Relaxed structures: LuYO3

In strained LuYO3, one Lu atom in 6 was replaced by Zr, Ba or Eu. All runs used one cell of 30 atoms, in which the atoms and the lattice normal to the strained plane relaxed.

LuYO3 (P3m1), under +1% of biaxial strain in the (0001) plane, relaxed in PBEsol (VASP):
{"group": "P3m1", "cell": {"a": 3.619, "c": 5.653}, "sites": [["Lu", "1b", "1/3", "2/3", 0.7445], ["O", "1a", 0, 0, 0.6554], ["O", "1b", "1/3", "2/3", 0.3588], ["O", "1c", "2/3", "1/3", 0.9987], ["Y", "1a", 0, 0, 0.2426]]}

Zr substituting for Lu in LuYO3 (P3m1), under +1% of biaxial strain in the (0001) plane, 1 in 6, spin-polarized, relaxed in PBEsol (VASP):
{"group": "P31m", "cell": {"a": 6.268, "c": 11.238}, "sites": [["Lu", "1a", 0, 0, 0.373], ["Lu", "2b", "1/3", "2/3", 0.371], ["Lu", "2b", "1/3", "2/3", 0.872], ["O", "1a", 0, 0, 0.1799], ["O", "1a", 0, 0, 0.6812], ["O", "2b", "1/3", "2/3", 0.1764], ["O", "2b", "1/3", "2/3", 0.6803], ["O", "3c", 0, 0.3231, 0.9968], ["O", "3c", 0, 0.3316, 0.5001], ["O", "3c", 0, 0.666, 0.3275], ["O", "3c", 0, 0.6695, 0.8317], ["Y", "3c", 0, 0.6657, 0.6221], ["Y", "3c", 0, 0.6689, 0.1199], ["Zr", "1a", 0, 0, 0.872]]}

Ba substituting for Lu in LuYO3 (P3m1), under +1% of biaxial strain in the (0001) plane, 1 in 6, spin-polarized, relaxed in PBEsol (VASP):
{"group": "P31m", "cell": {"a": 6.268, "c": 11.69}, "sites": [["Ba", "1a", 0, 0, 0.886], ["Lu", "1a", 0, 0, 0.3722], ["Lu", "2b", "1/3", "2/3", 0.3771], ["Lu", "2b", "1/3", "2/3", 0.8755], ["O", "1a", 0, 0, 0.1776], ["O", "1a", 0, 0, 0.6649], ["O", "2b", "1/3", "2/3", 0.1908], ["O", "2b", "1/3", "2/3", 0.6648], ["O", "3c", 0, 0.338, 0.4926], ["O", "3c", 0, 0.3707, 0.0089], ["O", "3c", 0, 0.6244, 0.8134], ["O", "3c", 0, 0.6692, 0.3299], ["Y", "3c", 0, 0.6595, 0.1317], ["Y", "3c", 0, 0.6659, 0.6178]]}
